Relaxed structures: VWC

In VWC, every V atom was replaced by Nb or Mo. Each began in the structure of VWC, and the atoms and the lattice relaxed within its symmetry.

VWC (Pmn21), relaxed in PBEsol:
{"group": "Pmn2_1", "cell": {"a": 2.93, "b": 5.112, "c": 4.58}, "sites": [["C", "2a", 0, 0.7348, 0.005], ["V", "2a", 0, 0.4053, 0.7565], ["W", "2a", 0, 0.0951, 0.2385]]}

VWC (Pmn21), relaxed in r2SCAN:
{"group": "Pmn2_1", "cell": {"a": 2.941, "b": 5.154, "c": 4.589}, "sites": [["C", "2a", 0, 0.7347, 0.0052], ["V", "2a", 0, 0.404, 0.7573], ["W", "2a", 0, 0.0956, 0.2375]]}

NbWC (Pmn21), relaxed in r2SCAN:
{"group": "Pmn2_1", "cell": {"a": 3.047, "b": 5.39, "c": 4.794}, "sites": [["C", "2a", 0, 0.7572, 0.9966], ["Nb", "2a", 0, 0.4024, 0.7616], ["W", "2a", 0, 0.0912, 0.2419]]}

MoWC (Pmn21), relaxed in r2SCAN:
{"group": "Pmn2_1", "cell": {"a": 3.018, "b": 5.257, "c": 4.693}, "sites": [["C", "2a", 0, 0.7498, 0.9991], ["Mo", "2a", 0, 0.4068, 0.7593], ["W", "2a", 0, 0.0927, 0.2416]]}

NbWC (Pmn21), held on the lattice of VWC, relaxed in PBEsol:
{"group": "Pmn2_1", "cell": {"a": 2.93, "b": 5.112, "c": 4.58}, "sites": [["C", "2a", 0, 0.7545, 0.997], ["Nb", "2a", 0, 0.403, 0.7655], ["W", "2a", 0, 0.092, 0.2375]]}

NbWC (Pmn21), held on the lattice of VWC, relaxed in r2SCAN:
{"group": "Pmn2_1", "cell": {"a": 2.94, "b": 5.155, "c": 4.589}, "sites": [["C", "2a", 0, 0.755, 0.997], ["Nb", "2a", 0, 0.4025, 0.7661], ["W", "2a", 0, 0.0923, 0.2369]]}
